Relaxed structures: Ga2PSb

In Ga2PSb, a fraction x of the P atoms was replaced by As. Every composition used one cell of 16 atoms with 4 of these sites, and the atoms and the lattice relaxed.

Ga8AsP3Sb4 (C2/m), relaxed in PBEsol (VASP) (doubtful: the k-mesh, or the interpolation on it, may be too coarse):
{"group": "C2/m", "cell": {"a": 12.792, "b": 7.442, "c": 7.945, "beta": 122.18}, "sites": [["As", "2b", 0, 0.5, 0], ["Ga", "4i", 0.2341, 0, 0.2025], ["Ga", "4i", 0.2395, 0.5, 0.2079], ["Ga", "8j", 0.0161, 0.2444, 0.792], ["P", "2a", 0, 0, 0], ["P", "4e", 0.25, 0.25, 0], ["Sb", "2c", 0, 0, 0.5], ["Sb", "2d", 0, 0.5, 0.5], ["Sb", "4f", 0.25, 0.25, 0.5]]}

Ga4AsPSb2 (P-1), relaxed in r2SCAN (VASP) (doubtful: the k-mesh, or the interpolation on it, may be too coarse):
{"group": "P-1", "cell": {"a": 3.769, "b": 6.538, "c": 7.052, "alpha": 72.02, "beta": 89.87, "gamma": 89.91}, "sites": [["As", "1d", 0.5, 0, 0], ["Ga", "2i", 0.0003, 0.2455, 0.7863], ["Ga", "2i", 0.4989, 0.2709, 0.2082], ["P", "1c", 0, 0.5, 0], ["Sb", "1b", 0, 0, 0.5], ["Sb", "1h", 0.5, 0.5, 0.5]]}

Ga4AsPSb2 (P-1), relaxed in PBEsol (VASP) (doubtful: the k-mesh, or the interpolation on it, may be too coarse):
{"group": "P-1", "cell": {"a": 3.733, "b": 6.481, "c": 7.047, "alpha": 72.26, "beta": 89.78, "gamma": 89.78}, "sites": [["As", "1e", 0.5, 0.5, 0], ["Ga", "2i", 0.0003, 0.7457, 0.7866], ["Ga", "2i", 0.4997, 0.7718, 0.2074], ["P", "1a", 0, 0, 0], ["Sb", "1f", 0.5, 0, 0.5], ["Sb", "1g", 0, 0.5, 0.5]]}

Ga8As3PSb4 (R-3m), relaxed in PBEsol (VASP):
{"group": "R-3m", "cell": {"a": 7.536, "c": 20.087}, "sites": [["As", "9e", 0, 0.5, 0], ["Ga", "6c", 0, 0, 0.2602], ["Ga", "18h", 0.0082, 0.5041, 0.7375], ["P", "3a", 0, 0, 0], ["Sb", "3b", 0, 0, 0.5], ["Sb", "9d", 0, 0.5, 0.5]]}

Ga2AsSb (C2/m), relaxed in r2SCAN (VASP) (doubtful: the k-mesh, or the interpolation on it, may be too coarse):
{"group": "C2/m", "cell": {"a": 6.674, "b": 3.814, "c": 7.017, "beta": 107.96}, "sites": [["As", "2b", 0, 0.5, 0], ["Ga", "4i", 0.2385, 0, 0.2189], ["Sb", "2c", 0, 0, 0.5]]}

Ga2AsSb (C2/m), relaxed in PBEsol (VASP) (doubtful: the k-mesh, or the interpolation on it, may be too coarse):
{"group": "C2/m", "cell": {"a": 6.615, "b": 3.787, "c": 7.008, "beta": 107.94}, "sites": [["As", "2b", 0, 0.5, 0], ["Ga", "4i", 0.239, 0, 0.2187], ["Sb", "2c", 0, 0, 0.5]]}
